Relaxed structures: MoAl5

The amount of Ag in MoAl5 was varied, by putting it in place of one Mo atom in cells of 48 and 24 atoms. In each cell the atoms and the lattice relaxed.

Ag substituting for Mo in MoAl5 (R-3c), 12.5% Ag, relaxed in r2SCAN:
{"group": "R-3", "cell": {"a": 9.801, "c": 26.454}, "sites": [["Ag", "3b", 0, 0, 0.5], ["Al", "6c", 0, 0, 0.1683], ["Al", "6c", 0, 0, 0.3336], ["Al", "18f", 0.0004, 0.6619, 0.0837], ["Al", "18f", 0.0012, 0.4984, 0.6684], ["Al", "18f", 0.0034, 0.171, 0.7491], ["Al", "18f", 0.0053, 0.1686, 0.4159], ["Al", "18f", 0.0103, 0.5047, 0.8313], ["Al", "18f", 0.011, 0.8425, 0.9173], ["Mo", "3a", 0, 0, 0], ["Mo", "9d", 0, 0.5, 0.5], ["Mo", "9e", 0, 0.5, 0]]}

Ag substituting for Mo in MoAl5 (R-3c), 12.5% Ag, relaxed in PBEsol:
{"group": "R-3", "cell": {"a": 9.822, "c": 26.385}, "sites": [["Ag", "3b", 0, 0, 0.5], ["Al", "6c", 0, 0, 0.1686], ["Al", "6c", 0, 0, 0.3337], ["Al", "18f", 0, 0.3391, 0.0838], ["Al", "18f", 0.0013, 0.5032, 0.6687], ["Al", "18f", 0.0037, 0.8318, 0.749], ["Al", "18f", 0.006, 0.8369, 0.4161], ["Al", "18f", 0.0108, 0.5058, 0.8311], ["Al", "18f", 0.0128, 0.1689, 0.9174], ["Mo", "3a", 0, 0, 0], ["Mo", "9d", 0, 0.5, 0.5], ["Mo", "9e", 0, 0.5, 0]]}

Ag substituting for Mo in MoAl5 (R-3c), 12.5% Ag, relaxed in HSE06:
{"group": "R-3", "cell": {"a": 9.848, "c": 26.332}, "sites": [["Ag", "3b", 0, 0, 0.5], ["Al", "6c", 0, 0, 0.169], ["Al", "6c", 0, 0, 0.3338], ["Al", "18f", 0.0004, 0.6596, 0.084], ["Al", "18f", 0.0014, 0.4975, 0.669], ["Al", "18f", 0.0044, 0.1728, 0.7488], ["Al", "18f", 0.0066, 0.1695, 0.4161], ["Al", "18f", 0.0124, 0.5058, 0.8307], ["Al", "18f", 0.0157, 0.8462, 0.9174], ["Mo", "3a", 0, 0, 0], ["Mo", "9d", 0, 0.5, 0.5], ["Mo", "9e", 0, 0.5, 0]]}

Ag substituting for Mo in MoAl5 (R-3c), 25% Ag, relaxed in r2SCAN:
{"group": "R-3", "cell": {"a": 4.925, "c": 53.068}, "sites": [["Ag", "3a", 0, 0, 0], ["Al", "6c", 0, 0, 0.0849], ["Al", "6c", 0, 0, 0.1656], ["Al", "6c", 0, 0, 0.335], ["Al", "6c", 0, 0, 0.4172], ["Al", "18f", 0.0004, 0.657, 0.1255], ["Al", "18f", 0.0026, 0.3279, 0.7097], ["Mo", "3b", 0, 0, 0.5], ["Mo", "6c", 0, 0, 0.2489]]}

Ag substituting for Mo in MoAl5 (R-3c), 25% Ag, relaxed in PBEsol:
{"group": "R-3", "cell": {"a": 4.935, "c": 52.988}, "sites": [["Ag", "3b", 0, 0, 0.5], ["Al", "6c", 0, 0, 0.0828], ["Al", "6c", 0, 0, 0.165], ["Al", "6c", 0, 0, 0.3345], ["Al", "6c", 0, 0, 0.4149], ["Al", "18f", 0.0004, 0.3453, 0.6255], ["Al", "18f", 0.0038, 0.676, 0.2098], ["Mo", "3a", 0, 0, 0], ["Mo", "6c", 0, 0, 0.2511]]}

Ag substituting for Mo in MoAl5 (R-3c), 25% Ag, relaxed in HSE06:
{"group": "R-3", "cell": {"a": 4.952, "c": 52.909}, "sites": [["Ag", "3a", 0, 0, 0], ["Al", "6c", 0, 0, 0.0854], ["Al", "6c", 0, 0, 0.1653], ["Al", "6c", 0, 0, 0.3354], ["Al", "6c", 0, 0, 0.4172], ["Al", "18f", 0.0004, 0.653, 0.1255], ["Al", "18f", 0.003, 0.3261, 0.71], ["Mo", "3b", 0, 0, 0.5], ["Mo", "6c", 0, 0, 0.2487]]}
